Relaxed structures: BN

Hydrostatic pressure was applied to BN. The atoms and the lattice relaxed at each pressure.

BN (P63mc), at 2.5 GPa, relaxed in PBEsol (Quantum ESPRESSO):
{"group": "P6_3mc", "cell": {"a": 2.537, "c": 4.196}, "sites": [["B", "2b", "1/3", "2/3", 0.4997], ["N", "2b", "1/3", "2/3", 0.1253]]}

BN (P63mc), at 2.5 GPa, relaxed in r2SCAN (VASP):
{"group": "P6_3mc", "cell": {"a": 2.541, "c": 4.203}, "sites": [["B", "2b", "1/3", "2/3", 0.4998], ["N", "2b", "1/3", "2/3", 0.1252]]}

BN (P63mc), at 5 GPa, relaxed in PBEsol (Quantum ESPRESSO):
{"group": "P6_3mc", "cell": {"a": 2.531, "c": 4.188}, "sites": [["B", "2b", "1/3", "2/3", 0.4997], ["N", "2b", "1/3", "2/3", 0.1253]]}

BN (P63mc), at 5 GPa, relaxed in r2SCAN (VASP):
{"group": "P6_3mc", "cell": {"a": 2.536, "c": 4.195}, "sites": [["B", "2b", "1/3", "2/3", 0.4997], ["N", "2b", "1/3", "2/3", 0.1253]]}

BN (P63mc), at 7.5 GPa, relaxed in PBEsol (Quantum ESPRESSO):
{"group": "P6_3mc", "cell": {"a": 2.526, "c": 4.179}, "sites": [["B", "2b", "1/3", "2/3", 0.4997], ["N", "2b", "1/3", "2/3", 0.1253]]}

BN (P63mc), at 7.5 GPa, relaxed in r2SCAN (VASP):
{"group": "P6_3mc", "cell": {"a": 2.531, "c": 4.186}, "sites": [["B", "2b", "1/3", "2/3", 0.4997], ["N", "2b", "1/3", "2/3", 0.1253]]}

BN (P63mc), at 10 GPa, relaxed in PBEsol (Quantum ESPRESSO):
{"group": "P6_3mc", "cell": {"a": 2.521, "c": 4.171}, "sites": [["B", "2b", "1/3", "2/3", 0.4996], ["N", "2b", "1/3", "2/3", 0.1254]]}

BN (P63mc), at 10 GPa, relaxed in r2SCAN (VASP):
{"group": "P6_3mc", "cell": {"a": 2.526, "c": 4.178}, "sites": [["B", "2b", "1/3", "2/3", 0.4997], ["N", "2b", "1/3", "2/3", 0.1253]]}
